Relaxed structures: TiCo4Cu

In TiCo4Cu, every Co atom was replaced by Mo, Ir or Pt. Each began in the structure of TiCo4Cu, and the atoms and the lattice relaxed within its symmetry.

TiCo4Cu (F-43m), spin-polarized, relaxed in LDA (Quantum ESPRESSO):
{"group": "F-43m", "cell": {"a": 6.422}, "sites": [["Co", "16e", 0.1245, 0.1245, 0.6245], ["Cu", "4c", 0.25, 0.25, 0.25], ["Ti", "4a", 0, 0, 0]]}

TiCo4Cu (F-43m), spin-polarized, relaxed in r2SCAN-L (VASP) (doubtful):
{"group": "F-43m", "cell": {"a": 6.596}, "sites": [["Co", "16e", 0.125, 0.125, 0.625], ["Cu", "4c", 0.25, 0.25, 0.25], ["Ti", "4a", 0, 0, 0]]}

TiMo4Cu (F-43m), relaxed in LDA (Quantum ESPRESSO):
{"group": "F-43m", "cell": {"a": 7.2}, "sites": [["Cu", "4c", 0.25, 0.25, 0.25], ["Mo", "16e", 0.1245, 0.1245, 0.6245], ["Ti", "4a", 0, 0, 0]]}

TiMo4Cu (F-43m), relaxed in r2SCAN (our DFT code):
{"group": "F-43m", "cell": {"a": 7.308}, "sites": [["Cu", "4c", 0.25, 0.25, 0.25], ["Mo", "16e", 0.1244, 0.1244, 0.6244], ["Ti", "4a", 0, 0, 0]]}

TiMo4Cu (F-43m), relaxed in r2SCAN-L (VASP):
{"group": "F-43m", "cell": {"a": 7.343}, "sites": [["Cu", "4c", 0.25, 0.25, 0.25], ["Mo", "16e", 0.1244, 0.1244, 0.6244], ["Ti", "4a", 0, 0, 0]]}

TiIr4Cu (F-43m), unstable to distortion according to a learned potential, relaxed in LDA (Quantum ESPRESSO):
{"group": "F-43m", "cell": {"a": 7.123}, "sites": [["Cu", "4c", 0.25, 0.25, 0.25], ["Ir", "16e", 0.1248, 0.1248, 0.6248], ["Ti", "4a", 0, 0, 0]]}

TiIr4Cu (F-43m), unstable to distortion according to a learned potential, relaxed in r2SCAN (our DFT code):
{"group": "F-43m", "cell": {"a": 7.197}, "sites": [["Cu", "4c", 0.25, 0.25, 0.25], ["Ir", "16e", 0.1248, 0.1248, 0.6248], ["Ti", "4a", 0, 0, 0]]}

TiIr4Cu (F-43m), unstable to distortion according to a learned potential, relaxed in r2SCAN-L (VASP):
{"group": "F-43m", "cell": {"a": 7.248}, "sites": [["Cu", "4c", 0.25, 0.25, 0.25], ["Ir", "16e", 0.1248, 0.1248, 0.6248], ["Ti", "4a", 0, 0, 0]]}

TiPt4Cu (F-43m), unstable to distortion according to a learned potential, relaxed in LDA (Quantum ESPRESSO):
{"group": "F-43m", "cell": {"a": 7.206}, "sites": [["Cu", "4c", 0.25, 0.25, 0.25], ["Pt", "16e", 0.1247, 0.1247, 0.6247], ["Ti", "4a", 0, 0, 0]]}

TiPt4Cu (F-43m), unstable to distortion according to a learned potential, relaxed in r2SCAN (our DFT code):
{"group": "F-43m", "cell": {"a": 7.301}, "sites": [["Cu", "4c", 0.25, 0.25, 0.25], ["Pt", "16e", 0.1247, 0.1247, 0.6247], ["Ti", "4a", 0, 0, 0]]}

TiPt4Cu (F-43m), unstable to distortion according to a learned potential, relaxed in r2SCAN-L (VASP):
{"group": "F-43m", "cell": {"a": 7.353}, "sites": [["Cu", "4c", 0.25, 0.25, 0.25], ["Pt", "16e", 0.1247, 0.1247, 0.6247], ["Ti", "4a", 0, 0, 0]]}

TiPt4Cu (F-43m), held on the lattice of TiCo4Cu, relaxed in PBEsol (our DFT code):
{"group": "F-43m", "cell": {"a": 6.501}, "sites": [["Cu", "4c", 0.25, 0.25, 0.25], ["Pt", "16e", 0.1248, 0.1248, 0.6248], ["Ti", "4a", 0, 0, 0]]}

TiPt4Cu (F-43m), held on the lattice of TiCo4Cu, relaxed in LDA (Quantum ESPRESSO):
{"group": "F-43m", "cell": {"a": 6.422}, "sites": [["Cu", "4c", 0.25, 0.25, 0.25], ["Pt", "16e", 0.1248, 0.1248, 0.6248], ["Ti", "4a", 0, 0, 0]]}

TiPt4Cu (F-43m), held on the lattice of TiCo4Cu, relaxed in r2SCAN (our DFT code):
{"group": "F-43m", "cell": {"a": 6.604}, "sites": [["Cu", "4c", 0.25, 0.25, 0.25], ["Pt", "16e", 0.1247, 0.1247, 0.6247], ["Ti", "4a", 0, 0, 0]]}

TiPt4Cu (F-43m), held on the lattice of TiCo4Cu, relaxed in r2SCAN-L (VASP):
{"group": "F-43m", "cell": {"a": 6.596}, "sites": [["Cu", "4c", 0.25, 0.25, 0.25], ["Pt", "16e", 0.1248, 0.1248, 0.6248], ["Ti", "4a", 0, 0, 0]]}
